Relaxed structures: YPdAl

Films of YPdAl with (001) faces were cut to different thicknesses. Each has the bulk's composition, and bare surfaces. The in-plane lattice was held at the bulk's, and all atoms relaxed.

YPdAl (Pnma), relaxed in r2SCAN+D3(BJ)-ATM:
{"group": "Pnma", "cell": {"a": 6.913, "b": 4.431, "c": 7.68}, "sites": [["Al", "4c", 0.1456, 0.25, 0.436], ["Pd", "4c", 0.2245, 0.75, 0.6161], ["Y", "4c", 0.03, 0.25, 0.8189]]}

The (001) surface of YPdAl (Pnma), 3.8 Å film, relaxed in r2SCAN:
6
Lattice="6.9439 0 0 0 4.4471 0 0 0 15.7826" pbc="T T F"
Y 0.156 1.112 6.537
Pd 5.196 3.335 7.155
Al 4.221 1.112 7.831
Al 2.723 3.335 7.952
Pd 1.747 1.112 8.628
Y 6.788 3.335 9.245

The (001) surface of YPdAl (Pnma), 3.8 Å film, relaxed in PBEsol:
6
Lattice="6.8754 0 0 0 4.4096 0 0 0 15.7826" pbc="T T F"
Y 0.153 1.102 6.547
Pd 5.149 3.307 7.147
Al 4.213 1.102 7.903
Al 2.663 3.307 7.88
Pd 1.727 1.102 8.636
Y 6.723 3.307 9.235

The (001) surface of YPdAl (Pnma), 3.8 Å film, relaxed in r2SCAN+D3(BJ)-ATM:
6
Lattice="6.9159 0 0 0 4.4316 0 0 0 15.7826" pbc="T T F"
Y 0.173 1.108 6.538
Pd 5.176 3.324 7.138
Al 4.209 1.108 7.835
Al 2.706 3.324 7.947
Pd 1.74 1.108 8.645
Y 6.743 3.324 9.245

The (001) surface of YPdAl (Pnma), 7.7 Å film, relaxed in r2SCAN:
12
Lattice="6.9439 0 0 0 4.4471 0 0 0 19.6111" pbc="T T F"
Y 0.253 1.112 6.561
Pd 5.073 3.335 7.127
Al 2.489 3.335 7.369
Al 4.371 1.112 8.159
Pd 1.868 1.112 8.835
Y 6.778 3.335 9.283
Y 3.307 3.335 10.328
Pd 5.34 1.112 10.776
Al 0.899 1.112 11.452
Al 5.961 3.335 12.242
Pd 1.602 3.335 12.484
Y 3.725 1.112 13.05

The (001) surface of YPdAl (Pnma), 7.7 Å film, relaxed in PBEsol:
12
Lattice="6.8754 0 0 0 4.4096 0 0 0 19.6111" pbc="T T F"
Y 0.213 1.102 6.583
Pd 5.038 3.307 7.144
Al 2.463 3.307 7.37
Al 4.35 1.102 8.208
Pd 1.842 1.102 8.82
Y 6.721 3.307 9.294
Y 3.283 3.307 10.317
Pd 5.279 1.102 10.792
Al 0.912 1.102 11.403
Al 5.9 3.307 12.241
Pd 1.6 3.307 12.467
Y 3.651 1.102 13.028

The (001) surface of YPdAl (Pnma), 7.7 Å film, relaxed in r2SCAN+D3(BJ)-ATM:
12
Lattice="6.9159 0 0 0 4.4316 0 0 0 19.6111" pbc="T T F"
Y 0.257 1.108 6.561
Pd 5.057 3.324 7.121
Al 2.48 3.324 7.372
Al 4.35 1.108 8.159
Pd 1.856 1.108 8.847
Y 6.748 3.324 9.283
Y 3.29 3.324 10.329
Pd 5.314 1.108 10.764
Al 0.892 1.108 11.452
Al 5.938 3.324 12.239
Pd 1.599 3.324 12.49
Y 3.715 1.108 13.05

The (001) surface of YPdAl (Pnma), 11.5 Å film, relaxed in r2SCAN:
18
Lattice="6.9439 0 0 0 4.4471 0 0 0 23.4397" pbc="T T F"
Y 0.324 1.112 6.554
Pd 5.138 3.335 7.097
Al 2.551 3.335 7.368
Al 4.416 1.112 8.144
Pd 1.929 1.112 8.812
Y 6.777 3.335 9.266
Y 3.298 3.335 10.334
Pd 5.38 1.112 10.797
Al 0.998 1.112 11.241
Al 5.946 3.335 12.198
Pd 1.564 3.335 12.642
Y 3.646 1.112 13.106
Y 0.167 1.112 14.173
Pd 5.015 3.335 14.628
Al 2.528 3.335 15.296
Al 4.393 1.112 16.072
Pd 1.806 1.112 16.342
Y 6.62 3.335 16.886

The (001) surface of YPdAl (Pnma), 11.5 Å film, relaxed in PBEsol:
18
Lattice="6.8754 0 0 0 4.4096 0 0 0 23.4397" pbc="T T F"
Y 0.277 1.102 6.587
Pd 5.1 3.307 7.13
Al 2.523 3.307 7.386
Al 4.401 1.102 8.214
Pd 1.904 1.102 8.797
Y 6.72 3.307 9.296
Y 3.277 3.307 10.338
Pd 5.326 1.102 10.821
Al 1.014 1.102 11.233
Al 5.861 3.307 12.207
Pd 1.55 3.307 12.618
Y 3.599 1.102 13.102
Y 0.156 1.102 14.144
Pd 4.971 3.307 14.642
Al 2.474 3.307 15.226
Al 4.352 1.102 16.053
Pd 1.775 1.102 16.309
Y 6.599 3.307 16.853

The (001) surface of YPdAl (Pnma), 11.5 Å film, relaxed in r2SCAN+D3(BJ)-ATM:
18
Lattice="6.9159 0 0 0 4.4316 0 0 0 23.4397" pbc="T T F"
Y 0.335 1.108 6.557
Pd 5.127 3.324 7.098
Al 2.549 3.324 7.375
Al 4.405 1.108 8.152
Pd 1.925 1.108 8.825
Y 6.755 3.324 9.27
Y 3.286 3.324 10.339
Pd 5.355 1.108 10.795
Al 0.993 1.108 11.247
Al 5.923 3.324 12.192
Pd 1.56 3.324 12.645
Y 3.63 1.108 13.101
Y 0.161 1.108 14.17
Pd 4.991 3.324 14.615
Al 2.511 3.324 15.288
Al 4.367 1.108 16.065
Pd 1.789 1.108 16.342
Y 6.581 3.324 16.883

The (001) surface of YPdAl (Pnma), 15.3 Å film, relaxed in r2SCAN:
24
Lattice="6.9439 0 0 0 4.4471 0 0 0 27.2682" pbc="T T F"
Y 0.286 1.112 6.545
Pd 5.105 3.335 7.094
Al 2.514 3.335 7.358
Al 4.4 1.112 8.141
Pd 1.907 1.112 8.79
Y 6.751 3.335 9.264
Y 3.275 3.335 10.319
Pd 5.351 1.112 10.794
Al 0.983 1.112 11.227
Al 5.911 3.335 12.204
Pd 1.527 3.335 12.606
Y 3.653 1.112 13.1
Y 0.181 1.112 14.168
Pd 4.999 3.335 14.662
Al 2.439 3.335 15.065
Al 4.455 1.112 16.041
Pd 1.879 1.112 16.474
Y 6.747 3.335 16.949
Y 3.279 3.335 18.004
Pd 5.378 1.112 18.478
Al 0.928 1.112 19.128
Al 5.986 3.335 19.91
Pd 1.633 3.335 20.174
Y 3.758 1.112 20.723

The (001) surface of YPdAl (Pnma), 15.3 Å film, relaxed in PBEsol:
24
Lattice="6.8754 0 0 0 4.4096 0 0 0 27.2682" pbc="T T F"
Y 0.237 1.102 6.588
Pd 5.066 3.307 7.137
Al 2.486 3.307 7.391
Al 4.376 1.102 8.222
Pd 1.875 1.102 8.791
Y 6.696 3.307 9.3
Y 3.252 3.307 10.339
Pd 5.299 1.102 10.822
Al 0.994 1.102 11.234
Al 5.838 3.307 12.221
Pd 1.518 3.307 12.594
Y 3.614 1.102 13.108
Y 0.177 1.102 14.16
Pd 4.956 3.307 14.674
Al 2.4 3.307 15.047
Al 4.431 1.102 16.035
Pd 1.861 1.102 16.446
Y 6.69 3.307 16.929
Y 3.258 3.307 17.968
Pd 5.313 1.102 18.477
Al 0.939 1.102 19.046
Al 5.924 3.307 19.878
Pd 1.628 3.307 20.131
Y 3.675 1.102 20.681

The (001) surface of YPdAl (Pnma), 15.3 Å film, relaxed in r2SCAN+D3(BJ)-ATM:
24
Lattice="6.9159 0 0 0 4.4316 0 0 0 27.2682" pbc="T T F"
Y 0.293 1.108 6.552
Pd 5.09 3.324 7.1
Al 2.508 3.324 7.369
Al 4.383 1.108 8.154
Pd 1.897 1.108 8.809
Y 6.725 3.324 9.273
Y 3.259 3.324 10.328
Pd 5.324 1.108 10.796
Al 0.974 1.108 11.238
Al 5.887 3.324 12.204
Pd 1.521 3.324 12.612
Y 3.635 1.108 13.097
Y 0.177 1.108 14.171
Pd 4.979 3.324 14.656
Al 2.429 3.324 15.064
Al 4.432 1.108 16.031
Pd 1.866 1.108 16.473
Y 6.717 3.324 16.941
Y 3.267 3.324 17.995
Pd 5.355 1.108 18.46
Al 0.925 1.108 19.114
Al 5.966 3.324 19.899
Pd 1.632 3.324 20.168
Y 3.75 1.108 20.716
